Relaxed structures: Co2PAs

Biaxial strain was applied to Co2PAs in the (001) plane. Positive strain is tensile. Indices refer to the conventional cell of the ordered crystal (Pmc21). The atoms and the rest of the lattice relaxed, so that the only stress is the imposed one.

Co2PAs (Pmc21), relaxed in PBEsol (GPAW):
{"group": "Pmc2_1", "cell": {"a": 3.336, "b": 5.645, "c": 5.132}, "sites": [["As", "2a", 0, 0.1637, 0.1914], ["Co", "2a", 0, 0.4521, 0.5036], ["Co", "2b", 0.5, 0.0646, 0.5054], ["P", "2b", 0.5, 0.3407, 0.7996]]}

Co2PAs (Pmc21), -1.2% biaxial strain in the (001) plane, relaxed in PBEsol (GPAW):
{"group": "Pmc2_1", "cell": {"a": 3.295, "b": 5.578, "c": 5.186}, "sites": [["As", "2a", 0, 0.1644, 0.1911], ["Co", "2a", 0, 0.4511, 0.504], ["Co", "2b", 0.5, 0.0646, 0.5037], ["P", "2b", 0.5, 0.3388, 0.8012]]}

Co2PAs (Pmc21), -2.4% biaxial strain in the (001) plane, relaxed in PBEsol (GPAW):
{"group": "Pmc2_1", "cell": {"a": 3.255, "b": 5.51, "c": 5.247}, "sites": [["As", "2a", 0, 0.1651, 0.1911], ["Co", "2a", 0, 0.4502, 0.5045], ["Co", "2b", 0.5, 0.0646, 0.502], ["P", "2b", 0.5, 0.337, 0.8025]]}

Co2PAs (Pmc21), -3.6% biaxial strain in the (001) plane, relaxed in PBEsol (GPAW):
{"group": "Pmc2_1", "cell": {"a": 3.215, "b": 5.442, "c": 5.313}, "sites": [["As", "2a", 0, 0.1657, 0.1914], ["Co", "2a", 0, 0.4495, 0.5048], ["Co", "2b", 0.5, 0.0645, 0.5004], ["P", "2b", 0.5, 0.3353, 0.8034]]}

Co2PAs (Pmc21), -3.6% biaxial strain in the (001) plane, other dimensions held, relaxed in PBEsol (GPAW):
{"group": "Pmc2_1", "cell": {"a": 3.215, "b": 5.442, "c": 5.132}, "sites": [["As", "2a", 0, 0.1652, 0.1883], ["Co", "2a", 0, 0.4479, 0.5072], ["Co", "2b", 0.5, 0.0649, 0.4994], ["P", "2b", 0.5, 0.3368, 0.8051]]}
